ZrNbSi2 (Pmc21)

ZrNbSi2 was modelled from ZrTiSi2 (Pmc21; itself made from TiSi by substitution) by replacing Ti by Nb.

Method
The geometry is from PBEsol (VASP, 450 eV cutoff) under symmetry constraints. Values from the machine-learned potential PET-OMat-S follow a separate relaxation.

Computing times, on virtual CPUs of a shared server
Method | k-points | One run
PBEsol (VASP) | 10×7×6 | 3.6 min on 1 CPU
PET-OMat-S | n/a | under 1 s on 1 CPU
One run is the wall time to compute the 8-atom cell from scratch, at fixed geometry with those k-points, plus any analysis of its bands, orbitals and charges, which differs between methods.

The density of states is a broadened average over interpolated bands, and can be 20% or more from the value at the Fermi level itself.

Properties
Method | Formation energy (eV/atom) | Volume per atom (Å³) | Bulk modulus (GPa) | Density of states within 0.4 eV of E_F (states/eV per atom)
PBEsol | −0.814 | 16.15 | n/a | 0.47
PET-OMat-S | −0.754 | 16.56 | 159 | n/a

It has no band gap in PBEsol, and the states at the Fermi level are mainly Nb d and Zr d.

Stability
At 0 K, PET-OMat-S finds no imaginary vibration in a supercell of 64 atoms.

Structure
data_ZrNbSi2
_symmetry_space_group_name_H-M 'Pmc21'
_symmetry_Int_Tables_number 26
_cell_length_a 3.738
_cell_length_b 5.149
_cell_length_c 6.714
_cell_angle_alpha 90
_cell_angle_beta 90
_cell_angle_gamma 90
loop_
_atom_site_label
_atom_site_fract_x
_atom_site_fract_y
_atom_site_fract_z
Si1 0 0.3834 0.0434
Si2 0.5 0.1086 0.956
Nb1 0 0.1281 0.676
Zr1 0.5 0.3777 0.3246